Crystal record: LiCu2AgO4 (Pmm2)

This crystal was derived from AgO (C2/c) by replacing 75% of the Ag by Cu in an ordered pattern, then rearranging the Cu and Ag atoms into a pattern of space group Cmmm, then replacing 33.3% of the Cu by Li in an ordered pattern.

We optimised the atoms and lattice with plane-wave r2SCAN in our DFT code, keeping the symmetry. We then ran the hybrid HSE06 (our DFT code) on the result. For comparison we relaxed it with PBEsol (our DFT code) and the machine-learned potential SevenNet-l3i5.

Computing times, on virtual CPUs of a shared AMD EPYC server
Method | k-points | One run
r2SCAN (our DFT code) | 13×8×7 | 2.2 min on 1 CPU
r2SCAN (VASP) | 13×8×7 | not given
PBEsol (our DFT code) | 13×8×7 | 82 s on 1 CPU
rSCAN (VASP) | 13×8×7 | not given
OFR2 (VASP) | 13×8×7 | not given
HSE06 (our DFT code) | 11×7×6 | 3.5 min on 6 CPUs
HISS (our DFT code) | 11×7×6 | 2.9 min on 6 CPUs
SevenNet-l3i5 | n/a | under 1 s on 1 CPU
PBEsol+DMFT (w2dynamics) | 12×8×6 | not given
One run is the wall time to compute the 8-atom cell from scratch, at fixed geometry with those k-points, plus any analysis of its bands, orbitals and charges, which differs between methods. DMFT's k-points and times are for primitive cells, which can have fewer atoms, and one run covers its bands and all the iterations of its loop.

HSE06 tends to make a metal's bands too wide and its moments too large, so a GGA is often nearer to measurement. The density of states is a broadened average over interpolated bands, and can be 20% or more from the value at the Fermi level itself. A review of the runs doubts the band gap, density of states and formation energy from HSE06 (our DFT code) and HISS (our DFT code), as a missing or small moment may come from starting with too little spin, or none.

The crystal is orthorhombic, Pmm2 (No. 25), with a = 2.988 Å, b = 5.210 Å, c = 5.770 Å. Its sites are O 2g (0, 0.231, 0.989), 2g (0, 0.259, 0.511); Li 1a (0, 0, 0.258); Cu 1a (0, 0, 0.741), 1d (1/2, 1/2, 0.507); Ag 1d (1/2, 1/2, 0.994).

Method | Formation energy (eV/atom) | Volume per atom (Å³) | Density of states within 0.4 eV of E_F (states/eV per atom)
r2SCAN | −0.791 | 11.23 | 0.40
HSE06 | n/a | n/a | 0.27
PBEsol | −0.718 | 11.16 | 0.42
SevenNet-l3i5 | −0.682 | 11.75 | n/a

It has no band gap in r2SCAN, and the states at the Fermi level are mainly O p and Cu d. It has none in HSE06 or HISS either. Dynamical mean-field theory (PBEsol+DMFT in w2dynamics; U = 9.4 eV and J = 0.98 eV on Cu d; a static U of 8 eV on O p) describes the paramagnet at 600 K. Such results depend on U and J, and some true Mott insulators stay metals. The paramagnet is a metal whose quasiparticles are damped, so its mass enhancement is rough. It has a mass enhancement of 3.3 and no large unscreened d moment.

At 0 K, PBEsol finds almost no stiffness against one strain.